Relaxed structures: HfTiSi2

The amount of Al in HfTiSi2 was varied, by putting it in place of one Si atom (next to 4 Hf, 2 Si and 3 Ti) in cells of 32, 16 and 8 atoms. In each cell the atoms and the lattice relaxed.

Al substituting for Si (next to 4 Hf, 2 Si and 3 Ti) in HfTiSi2 (P21/m), 6.25% Al, relaxed in PBE (VASP):
32
Lattice="-5.1051 0 6.7228 5.2198 0 6.8103 5.1625 7.4354 0.0437" pbc="T T T"
Hf 3.25 4.673 2.2
Si 0.729 0.93 3.051
Si -0.686 2.788 3.696
Al 4.464 2.788 3.785
Si 4.485 6.51 3.751
Hf 1.896 2.788 4.618
Hf 1.958 6.5 4.597
Hf 7.121 6.511 4.641
Ti -0.605 0.936 5.564
Ti 4.573 0.88 5.646
Ti -0.605 4.641 5.564
Ti 4.573 4.696 5.646
Si -3.288 0.931 6.49
Si 1.867 0.922 6.54
Si 1.867 4.654 6.54
Si 7.037 4.645 6.578
Si -1.735 2.788 7.018
Si 3.423 2.788 7.009
Si 3.413 6.511 7.042
Si 8.576 6.501 7.086
Ti 0.739 2.788 7.943
Ti 5.882 2.788 8.003
Ti 0.719 6.511 7.961
Ti 5.881 6.501 8.005
Hf -1.856 0.903 8.923
Hf 3.323 0.933 8.968
Hf 3.323 4.644 8.968
Si 0.79 0.931 9.826
Si 0.79 4.646 9.826
Si 5.949 4.647 9.861
Si 4.542 6.502 10.518
Hf 2.04 2.788 11.37

Al substituting for Si (next to 4 Hf, 2 Si and 3 Ti) in HfTiSi2 (P21/m), 12.5% Al, relaxed in PBE (VASP):
16
Lattice="-5.1851 -3.7194 -0.0451 5.1851 -3.7194 0.0451 0.0592 3.7194 6.7883" pbc="T T T"
Si -1.801 -4.649 0.187
Si 3.379 -4.649 0.31
Ti 0.661 -4.649 1.193
Ti 0.681 -0.93 1.169
Hf -1.921 -2.82 2.151
Hf 3.264 -2.759 2.196
Si 0.728 -2.783 3.065
Si 0.728 0.924 3.065
Si -0.679 -4.649 3.704
Al -0.705 -0.93 3.746
Hf -3.275 -0.93 4.585
Hf 1.996 -0.93 4.618
Ti -0.587 -2.842 5.621
Ti -0.587 0.983 5.621
Si -3.297 0.939 6.514
Si 1.888 0.921 6.56

Al substituting for Si (next to 4 Hf, 2 Si and 3 Ti) in HfTiSi2 (P21/m), 25% Al, relaxed in PBE (VASP):
8
Lattice="0 -3.7122 0 -5.2275 0 -0.0558 -0.0731 0 -6.8588" pbc="T T T"
Si -1.885 -0.928 -6.644
Ti -4.622 -0.928 -5.733
Hf -2.017 -2.784 -4.719
Si -4.562 -2.784 -3.82
Al -0.777 -0.928 -3.099
Hf -3.344 -0.928 -2.223
Ti -0.627 -2.784 -1.146
Si -3.369 -2.784 -0.275
